Relaxed structures: InGaAlP3

Biaxial strain was applied to InGaAlP3 in the (100) plane. Positive strain is tensile. Indices refer to the conventional cell of the ordered crystal (Cm). The atoms and the rest of the lattice relaxed, so that the only stress is the imposed one.

InGaAlP3 (Cm), -0.75% biaxial strain in the (100) plane, relaxed in PBE (VASP):
{"group": "Cm", "cell": {"a": 13.279, "b": 3.96, "c": 5.618, "beta": 115.0}, "sites": [["Al", "2a", 0.0021, 0, 0.0014], ["Ga", "2a", 0.1644, 0.5, 0.6633], ["In", "2a", 0.3334, 0, 0.3311], ["P", "2a", 0.0087, 0.5, 0.2447], ["P", "2a", 0.1577, 0, 0.896], ["P", "2a", 0.3337, 0.5, 0.6134]]}

InGaAlP3 (Cm), +0.75% biaxial strain in the (100) plane, relaxed in PBE (VASP):
{"group": "Cm", "cell": {"a": 13.219, "b": 4.02, "c": 5.703, "beta": 115.53}, "sites": [["Al", "2a", 0.0024, 0, 0.0032], ["Ga", "2a", 0.1642, 0.5, 0.6641], ["In", "2a", 0.3333, 0, 0.3337], ["P", "2a", 0.0086, 0.5, 0.243], ["P", "2a", 0.1577, 0, 0.8945], ["P", "2a", 0.3338, 0.5, 0.6115]]}

InGaAlP3 (Cm), +1.5% biaxial strain in the (100) plane, relaxed in PBE (VASP):
{"group": "Cm", "cell": {"a": 13.195, "b": 4.05, "c": 5.745, "beta": 115.78}, "sites": [["Al", "2a", 0.0026, 0, 0.0039], ["Ga", "2a", 0.164, 0.5, 0.6644], ["In", "2a", 0.3333, 0, 0.3349], ["P", "2a", 0.0085, 0.5, 0.2423], ["P", "2a", 0.1577, 0, 0.8939], ["P", "2a", 0.3339, 0.5, 0.6107]]}

InGaAlP3 (Cm), +1.5% biaxial strain in the (100) plane, other dimensions held, relaxed in PBE (VASP):
{"group": "Cm", "cell": {"a": 13.284, "b": 4.05, "c": 5.745, "beta": 115.6}, "sites": [["Al", "2a", 0.0024, 0, 0.0032], ["Ga", "2a", 0.1641, 0.5, 0.664], ["In", "2a", 0.3333, 0, 0.3343], ["P", "2a", 0.0085, 0.5, 0.2427], ["P", "2a", 0.1577, 0, 0.8946], ["P", "2a", 0.3339, 0.5, 0.6112]]}
